Relaxed structures: BaSeS3

Films of BaSeS3 with (001) faces were cut to different thicknesses. Each has the bulk's composition, and bare surfaces. Indices refer to the conventional cell of the ordered crystal (P21/m). The in-plane lattice was held at the bulk's, and all atoms relaxed.

The (001) surface of BaSeS3 (P21/m), 6.8 Å film, relaxed in PBEsol (GPAW):
10
Lattice="5.7427 0 0 0 6.6143 0 0 0 17.9747" pbc="T T F"
Se 0.23 4.961 6.458
S 2.384 4.961 6.746
S 5.374 0.136 7.631
S 5.374 3.171 7.631
Ba 2.469 1.654 7.73
Ba 5.568 4.961 10.245
S 2.663 3.443 10.344
S 2.663 6.478 10.344
S 5.652 1.654 11.228
Se 2.064 1.654 11.516

The (001) surface of BaSeS3 (P21/m), 13.6 Å film, relaxed in PBEsol (GPAW):
20
Lattice="5.7427 0 0 0 6.6143 0 0 0 24.7877" pbc="T T F"
Se 0.2 4.961 6.488
S 2.363 4.961 6.743
S 5.355 0.144 7.647
Ba 2.454 1.654 7.625
S 5.355 3.163 7.647
S 2.622 3.413 10.256
Ba 5.521 4.961 10.336
S 2.622 6.509 10.256
S 5.657 1.654 11.322
Se 2.105 1.654 11.499
Se 2.483 4.961 13.289
S 4.674 4.961 13.465
S 1.966 0.106 14.532
Ba 4.81 1.654 14.451
S 1.966 3.202 14.532
S 4.976 3.451 17.141
S 4.976 6.47 17.141
Ba 2.134 4.961 17.163
S 2.225 1.654 18.044
Se 4.388 1.654 18.3

The (001) surface of BaSeS3 (P21/m), 20.4 Å film, relaxed in PBEsol (GPAW):
30
Lattice="5.7427 0 0 0 6.6143 0 0 0 31.6008" pbc="T T F"
Se 0.17 4.961 6.467
S 2.334 4.961 6.716
S 5.328 0.142 7.63
Ba 2.427 1.654 7.603
S 5.328 3.165 7.63
S 2.6 3.414 10.235
S 2.6 6.507 10.235
Ba 5.497 4.961 10.321
S 5.627 1.654 11.268
Se 2.076 1.654 11.471
Se 2.448 4.961 13.299
S 4.643 4.961 13.462
Ba 4.774 1.654 14.373
S 1.931 0.115 14.524
S 1.931 3.192 14.524
S 4.952 3.422 17.077
S 4.952 6.5 17.077
Ba 2.109 4.961 17.228
S 2.24 1.654 18.139
Se 4.435 1.654 18.301
Se 4.807 4.961 20.129
S 1.255 4.961 20.333
Ba 1.385 1.654 21.28
S 4.283 0.107 21.366
S 4.283 3.2 21.366
S 1.554 3.449 23.971
Ba 4.455 4.961 23.998
S 1.554 6.472 23.971
S 4.549 1.654 24.884
Se 0.97 1.654 25.134
